Relaxed structures: SiSe2F5

In SiSe2F5, a fraction x of the Se atoms was replaced by S. Every composition used one cell of 8 atoms with 2 of these sites, and the atoms and the lattice relaxed.

SiSe2F5 (C2/m), relaxed in rVV10 (our DFT code):
{"group": "C2/m", "cell": {"a": 13.719, "b": 3.587, "c": 5.264, "beta": 94.79}, "sites": [["F", "2b", 0, 0.5, 0], ["F", "4i", 0.0561, 0, 0.2989], ["F", "4i", 0.1091, 0, 0.8812], ["Se", "4i", 0.192, 0.5, 0.4784], ["Si", "2a", 0, 0, 0]]}

SiSe2F5 (C2/m), relaxed in HSE06+D3(BJ) (our DFT code):
{"group": "C2/m", "cell": {"a": 13.562, "b": 3.5, "c": 5.301, "beta": 94.36}, "sites": [["F", "2b", 0, 0.5, 0], ["F", "4i", 0.0556, 0, 0.2902], ["F", "4i", 0.1088, 0, 0.8817], ["Se", "4i", 0.1931, 0.5, 0.4875], ["Si", "2a", 0, 0, 0]]}

SiSe2F5 (C2/m), relaxed in LDA (SIESTA):
{"group": "C2/m", "cell": {"a": 13.5, "b": 3.54, "c": 4.992, "beta": 95.8}, "sites": [["F", "2b", 0, 0.5, 0], ["F", "4i", 0.0573, 0, 0.3142], ["F", "4i", 0.1096, 0, 0.879], ["Se", "4i", 0.1897, 0.5, 0.4794], ["Si", "2a", 0, 0, 0]]}

SiSeSF5 (Cm), relaxed in rVV10 (our DFT code):
{"group": "Cm", "cell": {"a": 13.25, "b": 3.518, "c": 5.313, "beta": 94.65}, "sites": [["F", "2a", 0.0556, 0, 0.2968], ["F", "2a", 0.1127, 0, 0.8826], ["F", "2a", 0.3853, 0.5, 0.1125], ["F", "2a", 0.442, 0.5, 0.6998], ["F", "2a", 0.4983, 0, 0.9957], ["S", "2a", 0.1977, 0.5, 0.4823], ["Se", "2a", 0.3079, 0, 0.5286], ["Si", "2a", 0.0005, 0, 0.0016]]}

SiSeSF5 (Cm), relaxed in HSE06+D3(BJ) (our DFT code):
{"group": "Cm", "cell": {"a": 13.188, "b": 3.434, "c": 5.327, "beta": 94.23}, "sites": [["F", "2a", 0.0019, 0.5, 0.0039], ["F", "2a", 0.0585, 0, 0.2914], ["F", "2a", 0.1132, 0, 0.8841], ["F", "2a", 0.3891, 0.5, 0.1204], ["F", "2a", 0.4442, 0.5, 0.7121], ["S", "2a", 0.3004, 0, 0.5066], ["Se", "2a", 0.1928, 0.5, 0.4823], ["Si", "2a", 0.4999, 0.5, 0.9992]]}

SiSeSF5 (Cm), relaxed in LDA (SIESTA):
{"group": "Cm", "cell": {"a": 13.094, "b": 3.474, "c": 4.99, "beta": 96.05}, "sites": [["F", "2a", 0.0005, 0.5, 0.9996], ["F", "2a", 0.0589, 0, 0.3144], ["F", "2a", 0.1133, 0, 0.8804], ["F", "2a", 0.3864, 0.5, 0.118], ["F", "2a", 0.4412, 0.5, 0.6823], ["S", "2a", 0.3072, 0, 0.5229], ["Se", "2a", 0.1934, 0.5, 0.485], ["Si", "2a", 0.499, 0.5, 0.9974]]}

SiS2F5 (C2/m), unstable to distortion according to a learned potential, relaxed in rVV10 (our DFT code):
{"group": "C2/m", "cell": {"a": 12.673, "b": 3.455, "c": 5.368, "beta": 93.73}, "sites": [["F", "2b", 0, 0.5, 0], ["F", "4i", 0.056, 0, 0.294], ["F", "4i", 0.1211, 0, 0.8876], ["S", "4i", 0.1997, 0.5, 0.5071], ["Si", "2a", 0, 0, 0]]}

SiS2F5 (C2/m), unstable to distortion according to a learned potential, relaxed in HSE06+D3(BJ) (our DFT code):
{"group": "C2/m", "cell": {"a": 12.604, "b": 3.365, "c": 5.408, "beta": 93.21}, "sites": [["F", "2b", 0, 0.5, 0], ["F", "4i", 0.0573, 0, 0.2843], ["F", "4i", 0.119, 0, 0.8829], ["S", "4i", 0.2004, 0.5, 0.5096], ["Si", "2a", 0, 0, 0]]}

SiS2F5 (C2/m), unstable to distortion according to a learned potential, relaxed in LDA (SIESTA) (doubtful: it relaxed to a cell whose proportions differ from the given one's by over 8%):
{"group": "C2/m", "cell": {"a": 12.606, "b": 3.405, "c": 5.002, "beta": 95.48}, "sites": [["F", "2b", 0, 0.5, 0], ["F", "4i", 0.0595, 0, 0.3136], ["F", "4i", 0.1193, 0, 0.8811], ["S", "4i", 0.1989, 0.5, 0.5045], ["Si", "2a", 0, 0, 0]]}
